Relaxed structures: Ti2Pd

The amount of La in Ti2Pd was varied, by putting it in place of one Ti atom in cells of 27, 15 and 6 atoms. In each cell the atoms and the lattice relaxed.

Ti2Pd (I4/mmm), relaxed in optB88-vdW (CP2K):
{"group": "I4/mmm", "cell": {"a": 3.11, "c": 9.983}, "sites": [["Pd", "2a", 0, 0, 0], ["Ti", "4e", 0, 0, 0.3353]]}

La substituting for Ti in Ti2Pd (I4/mmm), 10% La, relaxed in r2SCAN (our DFT code):
{"group": "I4", "cell": {"a": 7.129, "c": 10.03}, "sites": [["La", "2a", 0, 0, 0.9488], ["Pd", "2a", 0, 0, 0.5978], ["Pd", "8c", 0.1125, 0.6748, 0.1062], ["Ti", "2a", 0, 0, 0.2661], ["Ti", "8c", 0.092, 0.7047, 0.4322], ["Ti", "8c", 0.11, 0.6921, 0.7584]]}

La substituting for Ti in Ti2Pd (I4/mmm), 10% La, relaxed in PBEsol (Quantum ESPRESSO):
{"group": "I4", "cell": {"a": 7.092, "c": 9.853}, "sites": [["La", "2a", 0, 0, 0.5477], ["Pd", "2a", 0, 0, 0.1984], ["Pd", "8c", 0.1118, 0.6748, 0.7055], ["Ti", "2a", 0, 0, 0.8656], ["Ti", "8c", 0.0937, 0.7048, 0.0324], ["Ti", "8c", 0.1102, 0.6918, 0.3593]]}

La substituting for Ti in Ti2Pd (I4/mmm), 10% La, relaxed in LDA (our DFT code):
{"group": "I4", "cell": {"a": 7.031, "c": 9.692}, "sites": [["La", "2a", 0, 0, 0.9475], ["Pd", "2a", 0, 0, 0.5983], ["Pd", "8c", 0.1119, 0.6736, 0.1051], ["Ti", "2a", 0, 0, 0.2654], ["Ti", "8c", 0.0944, 0.7049, 0.4322], ["Ti", "8c", 0.1107, 0.6919, 0.7599]]}

La substituting for Ti in Ti2Pd (I4/mmm), 10% La, relaxed in r2SCAN+SOC (our DFT code):
{"group": "I4", "cell": {"a": 7.128, "c": 10.027}, "sites": [["La", "2a", 0, 0, 0.9486], ["Pd", "2a", 0, 0, 0.5978], ["Pd", "8c", 0.1126, 0.6748, 0.1061], ["Ti", "2a", 0, 0, 0.266], ["Ti", "8c", 0.0922, 0.7047, 0.4322], ["Ti", "8c", 0.1101, 0.692, 0.7585]]}

La substituting for Ti in Ti2Pd (I4/mmm), 10% La, relaxed in HSE06 (our DFT code):
{"group": "I4", "cell": {"a": 7.056, "c": 10.225}, "sites": [["La", "2a", 0, 0, 0.4487], ["Pd", "2a", 0, 0, 0.8034], ["Pd", "8c", 0.1128, 0.3236, 0.2929], ["Ti", "2a", 0, 0, 0.1329], ["Ti", "8c", 0.0911, 0.2957, 0.9696], ["Ti", "8c", 0.1085, 0.3073, 0.6413]]}

La substituting for Ti in Ti2Pd (I4/mmm), 10% La, relaxed in optB88-vdW (CP2K):
{"group": "I4", "cell": {"a": 7.172, "c": 10.074}, "sites": [["La", "2a", 0, 0, 0.9466], ["Pd", "2a", 0, 0, 0.5986], ["Pd", "8c", 0.1139, 0.6737, 0.1067], ["Ti", "2a", 0, 0, 0.267], ["Ti", "8c", 0.092, 0.7051, 0.4321], ["Ti", "8c", 0.1123, 0.6896, 0.7582]]}

La substituting for Ti in Ti2Pd (I4/mmm), 25% La, relaxed in r2SCAN (our DFT code):
6
Lattice="-3.1504 3.1504 0 3.1577 3.1577 0 1.5788 1.5788 -5.7539" pbc="T T T"
Pd 1.579 1.579 -5.496
Pd 1.582 4.733 -5.446
Ti 3.158 3.158 -4.078
Ti 0.004 3.154 -4.021
Ti 1.579 1.579 -2.128
La 1.582 4.733 -1.847

La substituting for Ti in Ti2Pd (I4/mmm), 25% La, relaxed in PBEsol (Quantum ESPRESSO):
6
Lattice="-3.1225 3.1225 0 3.1344 3.1344 0 1.5672 1.5672 -5.6255" pbc="T T T"
Pd 1.567 1.567 -5.385
Pd 1.573 4.696 -5.359
Ti 3.134 3.134 -3.972
Ti 0.006 3.128 -3.923
Ti 1.567 1.567 -2.043
La 1.573 4.696 -1.819

La substituting for Ti in Ti2Pd (I4/mmm), 25% La, relaxed in LDA (our DFT code):
6
Lattice="-3.0758 3.0758 0 3.0886 3.0886 0 1.5443 1.5443 -5.5858" pbc="T T T"
Pd 1.544 1.544 -5.351
Pd 1.551 4.626 -5.319
Ti 0.006 3.082 -3.89
Ti 3.089 3.089 -3.938
Ti 1.544 1.544 -2.031
La 1.551 4.626 -1.815

La substituting for Ti in Ti2Pd (I4/mmm), 25% La, relaxed in r2SCAN+SOC (our DFT code):
6
Lattice="-3.1555 3.1555 0 3.1614 3.1614 0 1.5807 1.5807 -5.7259" pbc="T T T"
Pd 1.581 1.581 -5.477
Pd 1.584 4.739 -5.426
Ti 3.161 3.161 -4.054
Ti 0.003 3.158 -3.998
Ti 1.581 1.581 -2.113
La 1.584 4.739 -1.835

La substituting for Ti in Ti2Pd (I4/mmm), 25% La, relaxed in HSE06 (our DFT code):
6
Lattice="-3.1219 3.1219 0 3.1304 3.1304 0 1.5652 1.5652 -5.962" pbc="T T T"
Pd 1.565 1.565 -5.658
Pd 1.569 4.691 -5.624
Ti 0.004 3.126 -4.162
Ti 3.13 3.13 -4.208
Ti 1.565 1.565 -2.332
La 1.569 4.691 -1.863

La substituting for Ti in Ti2Pd (I4/mmm), 25% La, relaxed in optB88-vdW (CP2K):
6
Lattice="-3.1879 3.1879 0 3.1947 3.1947 0 1.5974 1.5974 -5.7677" pbc="T T T"
Pd 1.597 1.597 -5.483
Pd 1.601 4.789 -5.445
Ti 3.195 3.195 -4.102
Ti 0.003 3.191 -4.033
Ti 1.597 1.597 -2.173
La 1.601 4.789 -1.835
